Crystal record: TiSiO4 (F-43m)

TiSiO4 was built from GeSiO4 (I-4; itself made from SiO2 by substitution) by replacing Ge by Ti.

Structure relaxed by PBE in our DFT code. Also run on that structure: G0W0@LDA (ABINIT). Relaxed separately: the machine-learned potential SevenNet-0 and r2SCAN (our DFT code).

Computing times, on virtual CPUs of a shared Intel Xeon (Granite Rapids) server
Method | k-points | One run
PBE (our DFT code) | 7×7×7 | 21 s on 1 CPU
r2SCAN (our DFT code) | 7×7×7 | 21 s on 1 CPU
HSE06 (VASP) | 4×4×4 | not given
G0W0@LDA (ABINIT) | 3×3×3 | not given
SevenNet-0 | n/a | under 1 s on 1 CPU
One run is the wall time to compute the 6-atom cell from scratch, at fixed geometry with those k-points, plus any analysis of its bands, orbitals and charges, which differs between methods.

The G0W0@LDA gap is rough, as its k-mesh is coarse.

Property | PBE | G0W0@LDA | SevenNet-0 | r2SCAN
Band gap (eV) | 4.04 | 7.11 | n/a | 4.58
Formation energy (eV/atom) | −2.902 | n/a | −2.960 | −3.092
Volume per atom (Å³) | 20.90 | n/a | 20.89 | 20.46
Bulk modulus (GPa) | 112 | n/a | 118 | 122
Harmonic-mean electron mass (m_e) | 3.821 | n/a | n/a | 3.808
Shear modulus (GPa) | 26 | n/a | 24 | 28
Debye temperature from elasticity (K) | 458 | n/a | 445 | 471
Highest TO phonon at Γ (cm⁻¹) | 1052 | n/a | 1060 | 1094

In PBE the gap is indirect; the valence edge is mainly O p; the conduction edge is mainly Ti d.

At 0 K, PBE finds no imaginary vibration at the zone centre, though local-orbital PBE in the program CP2K finds it unstable, with imaginary vibration at the zone centre (down to 29i cm⁻¹).

The crystal is cubic (F-43m). Its primitive cell in extended XYZ format, in Å:
6
Lattice="-2.8092 2.8092 3.9728 2.8092 -2.8092 3.9728 2.8092 2.8092 -3.9728" pbc="T T T"
O 0 1.476 1.044
O 1.333 2.809 2.929
O -1.333 2.809 2.929
O 0 4.142 1.044
Si 0 2.809 1.986
Ti 0 0 0

Ti has 4 O at 1.81 Å; Si has 4 O at 1.63 Å.